Relaxed structures: InGaAlP3

Shear strain was applied to InGaAlP3 between [0001] and [11-20]. The strain is the decrease of the right angle between them, in hundredths of a radian. Indices refer to the conventional cell of the ordered crystal (P3m1). Only the atoms relaxed in the strained cells.

InGaAlP3 (P3m1), relaxed in PBE (VASP):
{"group": "P3m1", "cell": {"a": 3.998, "c": 9.81}, "sites": [["Al", "1b", "1/3", "2/3", 0.3271], ["Ga", "1a", 0, 0, 0.0068], ["In", "1c", "2/3", "1/3", 0.6649], ["P", "1a", 0, 0, 0.7648], ["P", "1b", "1/3", "2/3", 0.0843], ["P", "1c", "2/3", "1/3", 0.4022]]}

InGaAlP3 (P3m1), relaxed in PBEsol (GPAW):
{"group": "P3m1", "cell": {"a": 3.967, "c": 9.723}, "sites": [["Al", "1b", "1/3", "2/3", 0.328], ["Ga", "1a", 0, 0, 0.0065], ["In", "1c", "2/3", "1/3", 0.6648], ["P", "1a", 0, 0, 0.7632], ["P", "1b", "1/3", "2/3", 0.0843], ["P", "1c", "2/3", "1/3", 0.4033]]}

InGaAlP3 (P3m1), +1.5% shear strain between [0001] and [11-20], relaxed in PBE (VASP):
6
Lattice="0.015 1.9991 -3.4626 0.015 1.9991 3.4626 9.8097 0.0736 0" pbc="T T T"
P 3.96 2.019 -1.154
In 6.537 2.059 -1.154
Ga 0.066 0.004 0
P 7.502 0.057 0
P 0.842 2.003 1.154
Al 3.224 2.019 1.154

InGaAlP3 (P3m1), +1.5% shear strain between [0001] and [11-20], relaxed in PBEsol (GPAW):
6
Lattice="0.0149 1.9837 -3.4359 0.0149 1.9837 3.4359 9.7234 0.073 0" pbc="T T T"
P 3.936 2.003 -1.145
In 6.479 2.044 -1.145
Ga 0.063 0.004 0
P 7.421 0.057 0
P 0.835 1.987 1.145
Al 3.204 2.004 1.145

InGaAlP3 (P3m1), +1.5% shear strain between [0001] and [11-20], relaxed in r2SCAN (VASP):
6
Lattice="0.0149 1.9824 -3.4336 0.0149 1.9824 3.4336 9.7324 0.073 0" pbc="T T T"
P 3.933 2.001 -1.145
In 6.488 2.043 -1.145
Ga 0.063 0.004 0
P 7.446 0.058 0
P 0.83 1.986 1.145
Al 3.197 2.002 1.144

InGaAlP3 (P3m1), +3% shear strain between [0001] and [11-20], relaxed in PBE (VASP):
6
Lattice="0.03 1.9991 -3.4626 0.03 1.9991 3.4626 9.8097 0.1471 0" pbc="T T T"
P 3.975 2.039 -1.154
In 6.552 2.12 -1.154
Ga 0.066 0.008 0
P 7.502 0.115 0
P 0.857 2.007 1.154
Al 3.239 2.039 1.154

InGaAlP3 (P3m1), +3% shear strain between [0001] and [11-20], relaxed in PBEsol (GPAW):
6
Lattice="0.0297 1.9837 -3.4359 0.0297 1.9837 3.4359 9.7234 0.146 0" pbc="T T T"
P 3.951 2.022 -1.145
In 6.493 2.105 -1.145
Ga 0.063 0.009 0
P 7.42 0.115 0
P 0.85 1.99 1.145
Al 3.219 2.023 1.146

InGaAlP3 (P3m1), +3% shear strain between [0001] and [11-20], relaxed in r2SCAN (VASP):
6
Lattice="0.0298 1.9824 -3.4336 0.0298 1.9824 3.4336 9.7324 0.1459 0" pbc="T T T"
P 3.947 2.019 -1.145
In 6.503 2.103 -1.145
Ga 0.064 0.009 0
P 7.446 0.115 0
P 0.845 1.991 1.145
Al 3.212 2.02 1.144

InGaAlP3 (P3m1), +4.5% shear strain between [0001] and [11-20], relaxed in PBE (VASP):
6
Lattice="0.045 1.9991 -3.4626 0.045 1.9991 3.4626 9.8097 0.2207 0" pbc="T T T"
P 3.991 2.058 -1.153
In 6.567 2.18 -1.155
Ga 0.066 0.012 0
P 7.502 0.173 0
P 0.872 2.011 1.154
Al 3.254 2.059 1.154

InGaAlP3 (P3m1), +4.5% shear strain between [0001] and [11-20], relaxed in PBEsol (GPAW):
6
Lattice="0.0446 1.9837 -3.4359 0.0446 1.9837 3.4359 9.7234 0.219 0" pbc="T T T"
P 3.966 2.041 -1.144
In 6.508 2.165 -1.146
Ga 0.063 0.013 -0.001
P 7.42 0.172 0
P 0.865 1.993 1.145
Al 3.234 2.043 1.146

InGaAlP3 (P3m1), +4.5% shear strain between [0001] and [11-20], relaxed in r2SCAN (VASP):
6
Lattice="0.0446 1.9824 -3.4336 0.0446 1.9824 3.4336 9.7324 0.2189 0" pbc="T T T"
P 3.962 2.037 -1.144
In 6.517 2.164 -1.145
Ga 0.064 0.014 0
P 7.446 0.173 0
P 0.86 1.995 1.145
Al 3.227 2.039 1.144
